Computed properties of VW2NbS8 (Pmm2)

The starting structure is that of WS2 (P6_3/mmc), with 1/4 of the W replaced by Nb and 1/4 of the W replaced by V in one ordered arrangement.

VASP relaxed the cell in PBE+D3(BJ), with PBE PAW potentials (S, V_sv, Nb_sv, W_sv), a 500 eV cutoff, Gaussian smearing of 0.1 eV. That geometry also served for r2SCAN+rVV10 (VASP) and LDA (GPAW).

Computing times, on virtual CPUs of a shared server
Method | k-points | One run
PBE+D3(BJ) (VASP) | 9×3×6 | not given
LDA (GPAW) | 9×3×6 | 3.9 min on 8 CPUs
r2SCAN+rVV10 (VASP) | 9×3×6 | not given
One run is the wall time to compute the 12-atom cell from scratch, at fixed geometry with those k-points, plus any analysis of its bands, orbitals and charges, which differs between methods.

The density of states is a broadened average over interpolated bands, and can be 20% or more from the value at the Fermi level itself. The formation energy's elemental references include the S8 molecule. The spins were started parallel, and another order may lie lower. The k-mesh alone can make changes of about 3% in the density of states, so its trend here is hardly resolved.

The crystal is orthorhombic (Pmm2). Its primitive cell in fractional coordinates:
a, b, c = 3.188, 11.935, 5.518 Å; α, β, γ = 90°, 90°, 90°
S 0 0.3733 0.6781
S 0.5 0.8693 0.832
S 0 0.6267 0.6781
S 0.5 0.1307 0.832
S 0.5 0.3691 0.1572
S 0 0.8692 0.3322
S 0.5 0.6309 0.1572
S 0 0.1308 0.3322
V 0.5 0.5 0.8359
Nb 0 0.5 0.3341
W 0 0 0.6655
W 0.5 0 0.1654

Property | Method and value
Formation energy (eV/atom) | PBE+D3(BJ) gives −1.002
Spin moment per atom (μB) | PBE+D3(BJ) gives 0.11, r2SCAN+rVV10 gives 0.15, LDA gives 0.00
Volume per atom (Å³) | PBE+D3(BJ) gives 17.50
Density of states within 0.4 eV of E_F (states/eV per atom) | PBE+D3(BJ) gives 0.31, r2SCAN+rVV10 gives 0.18, LDA gives 0.39

It has no band gap in PBE+D3(BJ), and the states at the Fermi level are mainly V d and Nb d.